Relaxed structures: GdVO4

Biaxial strain was applied to GdVO4 in the (110) plane. Positive strain is tensile. The atoms and the rest of the lattice relaxed, so that the only stress is the imposed one.

GdVO4 (I41/amd), -2% biaxial strain in the (110) plane, spin-polarized, relaxed in PBE (VASP):
{"group": "Fddd", "origin": 2, "cell": {"a": 6.25, "b": 10.089, "c": 10.573}, "sites": [["Gd", "8a", 0.125, 0.125, 0.125], ["O", "32h", 0.0485, 0.2817, 0.9644], ["V", "8b", 0.125, 0.125, 0.625]]}

GdVO4 (I41/amd), -1% biaxial strain in the (110) plane, spin-polarized, relaxed in PBE (VASP):
{"group": "Fddd", "origin": 2, "cell": {"a": 6.314, "b": 10.192, "c": 10.433}, "sites": [["Gd", "8a", 0.125, 0.125, 0.125], ["O", "32h", 0.0479, 0.2828, 0.9653], ["V", "8b", 0.125, 0.125, 0.625]]}

GdVO4 (I41/amd), +1% biaxial strain in the (110) plane, spin-polarized, relaxed in PBE (VASP):
{"group": "Fddd", "origin": 2, "cell": {"a": 6.441, "b": 10.157, "c": 10.398}, "sites": [["Gd", "8b", 0.125, 0.125, 0.625], ["O", "32h", 0.0465, 0.2828, 0.4654], ["V", "8a", 0.125, 0.125, 0.125]]}

GdVO4 (I41/amd), +2% biaxial strain in the (110) plane, spin-polarized, relaxed in PBE (VASP):
{"group": "Fddd", "origin": 2, "cell": {"a": 6.505, "b": 10.015, "c": 10.501}, "sites": [["Gd", "8b", 0.125, 0.125, 0.625], ["O", "32h", 0.0456, 0.2818, 0.4646], ["V", "8a", 0.125, 0.125, 0.125]]}

GdVO4 (I41/amd), +2% biaxial strain in the (110) plane, other dimensions held, spin-polarized, relaxed in PBE (VASP):
{"group": "Fddd", "origin": 2, "cell": {"a": 6.505, "b": 10.295, "c": 10.501}, "sites": [["Gd", "8b", 0.125, 0.125, 0.625], ["O", "32h", 0.046, 0.2838, 0.4648], ["V", "8a", 0.125, 0.125, 0.125]]}
